Relaxed structures: LaBiAl2O6

The La and Bi atoms of LaBiAl2O6 were arranged in different patterns on the sites that they share. All patterns used one cell of 20 atoms with 4 of these sites, and the atoms and the lattice relaxed.

LaBiAl2O6 (P42/mcm), unstable to distortion according to a learned potential, relaxed in r2SCAN (VASP):
{"group": "P4_2/mcm", "cell": {"a": 5.322, "c": 7.622}, "sites": [["Al", "4f", 0, 0.5, 0], ["Bi", "2d", 0.5, 0.5, 0.25], ["La", "2b", 0, 0, 0.25], ["O", "4e", 0, 0.5, 0.25], ["O", "4i", 0.2128, 0.2128, 0], ["O", "4j", 0.2874, 0.2874, 0.5]]}

LaBiAl2O6 (P4/nbm), unstable to distortion according to a learned potential, relaxed in r2SCAN (VASP):
{"group": "P4/nbm", "origin": 2, "cell": {"a": 5.33, "c": 7.599}, "sites": [["Al", "4g", 0.25, 0.25, 0.252], ["Bi", "2d", 0.25, 0.75, 0.5], ["La", "2c", 0.25, 0.75, 0], ["O", "2a", 0.25, 0.25, 0], ["O", "2b", 0.25, 0.25, 0.5], ["O", "8m", 0.0364, 0.5364, 0.2508]]}
